Relaxed structures: MoN

Films of MoN with (11-20) faces were cut to different thicknesses. Each has the bulk's composition, and bare surfaces. The in-plane lattice was held at the bulk's, and all atoms relaxed.

The (11-20) surface of MoN (P63/mmc), 4.3 Å film, relaxed in PBE (Quantum ESPRESSO):
24
Lattice="11.4004 0 0 0 4.9477 0 0 0 15.8597" pbc="T T F"
N 7.079 0.88 6.563
N 10.022 0.88 6.563
N 1.378 4.067 6.563
N 4.322 4.067 6.563
Mo 8.55 2.291 6.708
Mo 0 2.474 6.694
Mo 5.7 2.474 6.694
Mo 2.85 2.657 6.708
Mo 0 0 7.93
Mo 5.7 0 7.93
Mo 8.55 0.008 7.93
N 1.412 1.569 7.93
N 4.288 1.569 7.93
N 7.113 3.379 7.93
N 9.988 3.379 7.93
Mo 2.85 4.94 7.93
Mo 8.55 2.291 9.151
Mo 0 2.474 9.166
Mo 5.7 2.474 9.166
Mo 2.85 2.657 9.151
N 7.079 0.88 9.297
N 10.022 0.88 9.297
N 1.378 4.067 9.297
N 4.322 4.067 9.297

The (11-20) surface of MoN (P63/mmc), 5.7 Å film, relaxed in PBE (Quantum ESPRESSO):
32
Lattice="11.4004 0 0 0 4.9477 0 0 0 17.2896" pbc="T T F"
N 7.087 0.913 6.587
N 10.014 0.913 6.587
Mo 8.55 2.374 6.649
Mo 2.85 2.574 6.649
N 1.387 4.035 6.587
N 4.314 4.035 6.587
Mo 0 2.474 6.776
Mo 5.7 2.474 6.776
Mo 0 0 7.87
Mo 5.7 0 7.87
Mo 8.55 0.072 7.875
N 1.521 1.577 7.884
N 4.179 1.577 7.884
N 7.221 3.371 7.884
N 9.879 3.371 7.884
Mo 2.85 4.876 7.875
N 7.221 0.897 9.406
N 9.879 0.897 9.406
Mo 2.85 2.402 9.414
Mo 0 2.474 9.42
Mo 5.7 2.474 9.42
Mo 8.55 2.546 9.414
N 1.521 4.05 9.406
N 4.179 4.05 9.406
Mo 0 0 10.513
Mo 5.7 0 10.513
Mo 2.85 0.1 10.641
Mo 8.55 4.848 10.641
N 1.387 1.561 10.703
N 4.314 1.561 10.703
N 7.087 3.386 10.703
N 10.014 3.386 10.703

The (11-20) surface of MoN (P63/mmc), 7.1 Å film, relaxed in PBE (Quantum ESPRESSO):
40
Lattice="11.4004 0 0 0 4.9477 0 0 0 18.7194" pbc="T T F"
N 7.101 0.899 6.558
N 10 0.899 6.558
Mo 8.55 2.341 6.62
Mo 2.85 2.606 6.62
N 1.4 4.048 6.558
N 4.3 4.048 6.558
Mo 0 2.474 6.703
Mo 5.7 2.474 6.703
Mo 0 0 7.837
Mo 5.7 0 7.837
Mo 8.55 0.027 7.876
N 1.496 1.623 7.909
N 4.204 1.623 7.909
N 7.197 3.324 7.909
N 9.904 3.324 7.909
Mo 2.85 4.921 7.876
N 7.188 0.833 9.36
N 9.912 0.833 9.36
Mo 2.85 2.432 9.36
Mo 0 2.474 9.36
Mo 5.7 2.474 9.36
Mo 8.55 2.516 9.36
N 1.488 4.115 9.36
N 4.212 4.115 9.36
Mo 8.55 0.027 10.843
N 1.496 1.623 10.811
N 4.204 1.623 10.811
N 7.197 3.324 10.811
N 9.904 3.324 10.811
Mo 2.85 4.921 10.843
Mo 0 0 10.882
Mo 5.7 0 10.882
Mo 0 2.474 12.017
Mo 5.7 2.474 12.017
Mo 8.55 2.341 12.099
Mo 2.85 2.606 12.099
N 7.101 0.899 12.162
N 10 0.899 12.162
N 1.4 4.048 12.162
N 4.3 4.048 12.162
